Computed properties of Ag3NbTeS3 (R3m)

Ag3NbTeS3 was built from Cu3NbS4 (P-43m) by replacing Cu by Ag, then replacing 25% of the S by Te in an ordered pattern.

We optimised the atoms and lattice with plane-wave PBEsol in VASP, keeping the symmetry. We then ran the hybrid HSE06@PBE (GPAW) on the result. For comparison we relaxed it with the machine-learned potential PET-OMAD-S and r2SCAN (VASP).

The HSE06@PBE k-mesh misses a band edge, which was reached by a step of 0.38 eV along the PBEsol bands. Spin-orbit coupling is left out of the properties listed below, though the crystal holds Te.

The crystal is trigonal (R3m). Its primitive cell in extended XYZ format, in Å:
8
Lattice="5.9983 0.1563 0.1563 0.1563 5.9983 -0.1563 0.1563 -0.1563 5.9983" pbc="T T T"
Te 1.856 4.298 4.298
S 4.775 4.857 1.38
S 4.775 1.38 4.857
S 1.298 1.38 1.38
Ag 2.977 0.093 0.093
Ag 6.062 0.093 3.177
Ag 6.062 3.177 0.093
Nb 5.968 0.187 0.187

Property | Method and value
Band gap (eV) | PBEsol gives 1.41, HSE06@PBE gives 2.49, r2SCAN gives 1.62
Volume per atom (Å³) | PBEsol gives 26.92, PET-OMAD-S gives 27.08, r2SCAN gives 28.53
Mean static permittivity | PBEsol gives 6.4
Bulk modulus (GPa) | PBEsol gives 28, PET-OMAD-S gives 27
Harmonic-mean electron mass (m_e) | PBEsol gives 1.263
Harmonic-mean hole mass (m_e) | PBEsol gives 0.61
Long-wavelength refractive index | PBEsol gives 2.46

In PBEsol the gap is indirect; the valence edge is mainly Ag d, S p and Te p.

At 0 K, PBEsol finds no imaginary vibration at the zone centre.